Relaxed structures: In8PAs6Sb

One point defect at a time was put into In8PAs6Sb: Sb-on-As antisite (site 2 of 2); In vacancy (next to 3 As and 1 Sb); Li interstitial. The perfect cell has 32 atoms. Its lattice was held, and the atoms relaxed.

In8PAs6Sb (Fmm2), relaxed in r2SCAN+D3(BJ)-ATM:
{"group": "Fmm2", "cell": {"a": 8.653, "b": 17.293, "c": 12.212}, "sites": [["As", "8c", 0, 0.2447, 0.1249], ["As", "16e", 0.2495, 0.126, 0.375], ["In", "8b", 0.25, 0.25, 0.0011], ["In", "8c", 0, 0.12, 0.2485], ["In", "8c", 0, 0.1334, 0.7536], ["In", "8d", 0.2348, 0, 0.9968], ["P", "4a", 0, 0, 0.1247], ["Sb", "4a", 0, 0, 0.6254]]}

A neutral Sb-on-As antisite (site 2 of 2) in In8PAs6Sb (Fmm2), 32-atom cell, relaxed in r2SCAN:
32
Lattice="8.6842 0 0 0 -8.6797 6.1325 0 -8.6797 -6.1325" pbc="T T T"
Sb 4.342 -8.702 -4.6
P 0 -8.648 -4.603
In 0 -10.742 -3.12
In 0 -6.59 -3.071
In 4.342 -11.007 -3.034
In 4.342 -6.475 -2.93
As 2.153 -10.853 -1.57
As 6.531 -10.853 -1.57
As 2.145 -6.515 -1.492
As 6.539 -6.515 -1.492
As 2.16 -2.165 -1.498
As 6.525 -2.165 -1.498
In 2.082 -13.021 -0.066
In 6.602 -13.021 -0.066
In 2.295 -8.707 -0.023
In 6.389 -8.707 -0.023
In 2.173 -4.337 0.016
In 6.512 -4.337 0.016
As 0 -13.111 1.539
Sb 4.342 -12.933 1.541
Sb 0 -8.719 1.539
P 4.342 -8.653 1.532
As 4.342 -4.426 1.523
As 0 -4.247 1.525
In 4.342 -6.573 3.039
In 0 -11.003 3.127
In 4.342 -10.661 3.132
In 0 -6.388 3.062
As 2.158 -6.506 4.561
As 6.526 -6.506 4.561
In 2.029 -8.653 6.104
In 6.655 -8.653 6.104

A neutral Sb-on-As antisite (site 2 of 2) in In8PAs6Sb (Fmm2), 32-atom cell, relaxed in PBEsol:
32
Lattice="8.655 0 0 0 -8.6507 6.1025 0 -8.6507 -6.1025" pbc="T T T"
Sb 4.328 -8.674 -4.579
P 0 -8.619 -4.579
In 0 -10.702 -3.105
In 0 -6.572 -3.056
In 4.328 -10.973 -3.019
In 4.328 -6.453 -2.916
As 2.146 -10.815 -1.562
As 6.509 -10.815 -1.562
As 2.137 -6.493 -1.485
As 6.518 -6.493 -1.485
As 2.153 -2.157 -1.491
As 6.502 -2.157 -1.491
In 2.074 -12.977 -0.068
In 6.581 -12.977 -0.068
In 2.293 -8.678 -0.022
In 6.362 -8.678 -0.022
In 2.166 -4.323 0.015
In 6.489 -4.323 0.015
As 0 -13.07 1.532
Sb 4.328 -12.887 1.534
Sb 0 -8.69 1.531
P 4.328 -8.623 1.525
As 4.328 -4.414 1.516
As 0 -4.229 1.517
In 4.328 -6.555 3.025
In 0 -6.364 3.047
In 0 -10.969 3.111
In 4.328 -10.619 3.117
As 2.152 -6.486 4.539
As 6.503 -6.486 4.539
In 2.019 -8.624 6.075
In 6.636 -8.624 6.075

A neutral Sb-on-As antisite (site 2 of 2) in In8PAs6Sb (Fmm2), 32-atom cell, relaxed in r2SCAN+D3(BJ)-ATM:
32
Lattice="8.6527 0 0 0 -8.6464 6.1061 0 -8.6464 -6.1061" pbc="T T T"
Sb 4.326 -8.668 -4.581
P 0 -8.614 -4.583
In 0 -10.699 -3.107
In 0 -6.566 -3.056
In 4.326 -10.967 -3.022
In 4.326 -6.449 -2.916
As 2.145 -10.811 -1.565
As 6.508 -10.811 -1.565
As 2.137 -6.49 -1.485
As 6.516 -6.49 -1.485
As 2.152 -2.157 -1.491
As 6.501 -2.157 -1.491
In 2.074 -12.971 -0.066
In 6.579 -12.971 -0.066
In 2.288 -8.675 -0.023
In 6.365 -8.675 -0.023
In 2.165 -4.321 0.016
In 6.488 -4.321 0.016
As 0 -13.063 1.533
Sb 4.326 -12.881 1.534
Sb 0 -8.688 1.533
P 4.326 -8.619 1.526
As 4.326 -4.412 1.516
As 0 -4.228 1.518
In 4.326 -6.549 3.027
In 0 -6.363 3.046
In 0 -10.963 3.114
In 4.326 -10.618 3.121
As 2.15 -6.481 4.54
As 6.503 -6.481 4.54
In 2.021 -8.618 6.077
In 6.631 -8.618 6.077

A neutral In vacancy (next to 3 As and 1 Sb) in In8PAs6Sb (Fmm2), 32-atom cell, relaxed in r2SCAN:
31
Lattice="8.6842 0 0 0 -8.6797 6.1325 0 -8.6797 -6.1325" pbc="T T T"
In 2.133 -8.716 -6.047
In 6.552 -8.716 -6.047
P 0 -8.671 -4.578
Sb 4.342 -9.149 -4.224
In 0 -6.533 -3.105
In 4.342 -6.495 -3.113
In 0 -10.75 -3.019
As 2.367 -10.802 -1.768
As 6.317 -10.802 -1.768
As 2.222 -15.208 -1.487
As 6.462 -15.208 -1.487
As 2.191 -6.465 -1.548
As 6.493 -6.465 -1.548
As 2.183 -2.192 -1.506
As 6.501 -2.192 -1.506
In 2.207 -12.916 -0.105
In 6.477 -12.916 -0.105
In 2.317 -8.715 -0.123
In 6.367 -8.715 -0.123
In 2.254 -4.337 0.098
In 6.43 -4.337 0.098
As 0 -13.048 1.441
As 4.342 -12.97 1.489
Sb 0 -8.684 1.498
P 4.342 -8.663 1.497
As 0 -4.264 1.555
As 4.342 -4.173 1.717
In 4.342 -10.775 3.04
In 4.342 -6.51 2.991
In 0 -10.98 3.111
In 0 -6.389 3.164

A neutral In vacancy (next to 3 As and 1 Sb) in In8PAs6Sb (Fmm2), 32-atom cell, relaxed in PBEsol:
31
Lattice="8.655 0 0 0 -8.6507 6.1025 0 -8.6507 -6.1025" pbc="T T T"
In 2.143 -8.69 -5.991
In 6.512 -8.69 -5.991
P 0 -8.638 -4.544
Sb 4.328 -9.239 -4.118
In 0 -6.498 -3.091
In 4.328 -6.515 -3.119
In 0 -10.708 -2.988
As 2.411 -10.755 -1.813
As 6.244 -10.755 -1.813
As 2.221 -15.162 -1.472
As 6.434 -15.162 -1.472
As 2.19 -6.438 -1.543
As 6.465 -6.438 -1.543
As 2.178 -2.181 -1.492
As 6.477 -2.181 -1.492
In 2.209 -12.858 -0.124
In 6.446 -12.858 -0.124
In 2.312 -8.693 -0.137
In 6.343 -8.693 -0.137
In 2.26 -4.317 0.109
In 6.395 -4.317 0.109
As 0 -12.992 1.412
As 4.328 -12.937 1.479
Sb 0 -8.654 1.475
P 4.328 -8.626 1.482
As 0 -4.246 1.551
As 4.328 -4.096 1.752
In 4.328 -10.736 3.02
In 4.328 -6.477 2.971
In 0 -10.937 3.092
In 0 -6.375 3.151

A neutral In vacancy (next to 3 As and 1 Sb) in In8PAs6Sb (Fmm2), 32-atom cell, relaxed in r2SCAN+D3(BJ)-ATM:
31
Lattice="8.6527 0 0 0 -8.6464 6.1061 0 -8.6464 -6.1061" pbc="T T T"
In 2.13 -8.684 -6.013
In 6.522 -8.684 -6.013
P 0 -8.635 -4.555
Sb 4.326 -9.146 -4.183
In 0 -6.501 -3.092
In 4.326 -6.48 -3.107
In 0 -10.708 -3.001
As 2.375 -10.758 -1.778
As 6.278 -10.758 -1.778
As 2.217 -15.153 -1.477
As 6.436 -15.153 -1.477
As 2.185 -6.437 -1.542
As 6.468 -6.437 -1.542
As 2.176 -2.184 -1.497
As 6.477 -2.184 -1.497
In 2.203 -12.861 -0.112
In 6.45 -12.861 -0.112
In 2.309 -8.684 -0.129
In 6.344 -8.684 -0.129
In 2.25 -4.319 0.104
In 6.402 -4.319 0.104
As 0 -12.994 1.425
As 4.326 -12.922 1.482
Sb 0 -8.651 1.486
P 4.326 -8.628 1.488
As 0 -4.248 1.55
As 4.326 -4.14 1.726
In 4.326 -10.733 3.027
In 4.326 -6.482 2.977
In 0 -10.937 3.097
In 0 -6.367 3.153

A neutral Li interstitial in In8PAs6Sb (Fmm2), 32-atom cell, relaxed in r2SCAN:
33
Lattice="8.6842 0 0 0 -8.6797 6.1325 0 -8.6797 -6.1325" pbc="T T T"
Sb 4.29 -8.672 -4.641
P 8.677 -8.672 -4.65
In 4.317 -10.986 -3.079
In 8.67 -10.747 -3.133
In 8.67 -6.597 -3.133
In 4.317 -6.359 -3.079
As 2.151 -10.869 -1.587
As 6.497 -10.871 -1.605
As 2.151 -6.475 -1.587
As 6.497 -6.473 -1.605
In 6.384 -8.672 -0.153
In 2.363 -8.672 -0.148
In 2.136 -13.011 -0.041
In 6.496 -12.998 -0.04
In 2.136 -4.333 -0.041
In 6.496 -4.347 -0.04
Sb 0.04 -8.672 1.439
As 8.657 -13.122 1.471
As 4.314 -12.951 1.452
P 4.36 -8.672 1.503
As 4.314 -4.393 1.452
As 8.657 -4.222 1.471
In 8.66 -11.014 3.036
In 4.245 -10.824 2.99
Li 6.442 -8.672 3.03
In 4.245 -6.52 2.99
In 8.66 -6.33 3.036
As 6.464 -10.845 4.537
As 6.464 -6.499 4.537
As 2.116 -10.863 4.551
As 2.116 -6.481 4.551
In 2.006 -8.672 6.025
In 6.616 -8.672 6.115

A neutral Li interstitial in In8PAs6Sb (Fmm2), 32-atom cell, relaxed in PBEsol:
33
Lattice="8.655 0 0 0 -8.6507 6.1025 0 -8.6507 -6.1025" pbc="T T T"
Sb 4.276 -8.643 -4.617
P 8.647 -8.643 -4.63
In 4.303 -10.951 -3.066
In 8.639 -10.705 -3.118
In 8.639 -6.581 -3.118
In 4.303 -6.335 -3.066
As 2.143 -10.835 -1.583
As 6.475 -10.831 -1.598
As 2.143 -6.452 -1.583
As 6.475 -6.456 -1.598
In 2.365 -8.643 -0.154
In 6.363 -8.643 -0.143
In 2.128 -12.968 -0.041
In 6.477 -12.949 -0.037
In 2.128 -4.318 -0.041
In 6.477 -4.338 -0.037
As 4.3 -12.904 1.445
Sb 0.05 -8.643 1.426
As 4.3 -4.383 1.445
As 8.63 -13.08 1.467
P 4.344 -8.643 1.496
As 8.63 -4.206 1.467
In 8.625 -10.973 3.021
In 4.231 -10.782 2.977
Li 6.426 -8.643 3.011
In 4.231 -6.505 2.977
In 8.625 -6.314 3.021
As 2.106 -10.826 4.529
As 6.438 -10.814 4.52
As 2.106 -6.461 4.529
As 6.438 -6.472 4.52
In 1.999 -8.643 5.997
In 6.593 -8.643 6.081

A neutral Li interstitial in In8PAs6Sb (Fmm2), 32-atom cell, relaxed in r2SCAN+D3(BJ)-ATM:
33
Lattice="8.6527 0 0 0 -8.6464 6.1061 0 -8.6464 -6.1061" pbc="T T T"
Sb 4.274 -8.639 -4.62
P 8.646 -8.639 -4.63
In 4.302 -10.946 -3.066
In 8.639 -10.704 -3.117
In 8.639 -6.574 -3.117
In 4.302 -6.332 -3.066
As 2.143 -10.829 -1.58
As 6.474 -10.83 -1.598
As 2.143 -6.449 -1.58
As 6.474 -6.448 -1.598
In 6.361 -8.639 -0.152
In 2.358 -8.639 -0.149
In 2.128 -12.962 -0.04
In 6.473 -12.948 -0.04
In 2.128 -4.316 -0.04
In 6.473 -4.33 -0.04
As 4.299 -12.899 1.445
Sb 0.043 -8.639 1.43
As 4.299 -4.379 1.445
As 8.625 -13.074 1.465
P 4.345 -8.639 1.498
As 8.625 -4.204 1.465
In 8.627 -10.973 3.022
In 4.228 -10.781 2.978
Li 6.422 -8.639 3.016
In 4.228 -6.497 2.978
In 8.627 -6.305 3.022
As 2.107 -10.822 4.531
As 6.439 -10.804 4.518
As 2.107 -6.456 4.531
As 6.439 -6.474 4.518
In 1.998 -8.639 5.998
In 6.592 -8.639 6.089
